Relaxed structures: WMoO6

A uniaxial stress strained a sheet of WMoO6 along a shortest lattice vector. Positive strain is tensile. The atoms and the rest of the lattice relaxed, so that the only stress is the imposed one.

A sheet of WMoO6, relaxed in PBE (Quantum ESPRESSO):
8
Lattice="3.7147 0 0 0 3.8491 0 0 0 19.3215" pbc="T T F"
O 1.857 3.75 6.433
W 1.857 3.684 8.135
O 1.857 1.86 8.397
O 0 3.848 8.688
O 1.857 3.824 10.672
O 0 1.968 10.958
Mo 0 0.212 11.214
O 0 0.099 12.889

A sheet of WMoO6, +0.5% uniaxial strain along a shortest lattice vector, relaxed in PBE (Quantum ESPRESSO):
8
Lattice="3.7334 0 0 0 3.8445 0 0 0 19.3215" pbc="T T F"
O 1.867 3.748 6.444
W 1.867 3.686 8.147
O 1.867 1.859 8.411
O 0 3.841 8.687
O 1.867 3.821 10.671
O 0 1.964 10.946
Mo 0 0.207 11.203
O 0 0.095 12.878

A sheet of WMoO6, +1% uniaxial strain along a shortest lattice vector, relaxed in PBE (Quantum ESPRESSO):
8
Lattice="3.7519 0 0 0 3.8394 0 0 0 19.3215" pbc="T T F"
O 1.876 3.747 6.454
W 1.876 3.689 8.157
O 1.876 1.859 8.423
O 0 3.833 8.685
O 1.876 3.818 10.672
O 0 1.959 10.934
Mo 0 0.201 11.193
O 0 0.092 12.868

A sheet of WMoO6, +1.5% uniaxial strain along a shortest lattice vector, relaxed in PBE (Quantum ESPRESSO):
8
Lattice="3.7705 0 0 0 3.8352 0 0 0 19.3215" pbc="T T F"
O 1.885 3.746 6.464
W 1.885 3.691 8.167
O 1.885 1.858 8.435
O 0 3.827 8.684
O 1.885 3.815 10.672
O 0 1.955 10.923
Mo 0 0.196 11.183
O 0 0.088 12.857

A sheet of WMoO6, +1.5% uniaxial strain along a shortest lattice vector, other dimensions held, relaxed in PBE (Quantum ESPRESSO):
8
Lattice="3.7705 0 0 0 3.8482 0 0 0 19.3215" pbc="T T F"
O 1.885 3.754 6.47
W 1.885 3.691 8.173
O 1.885 1.863 8.433
O 0 3.84 8.69
O 1.885 3.831 10.666
O 0 1.964 10.925
Mo 0 0.206 11.178
O 0 0.091 12.852
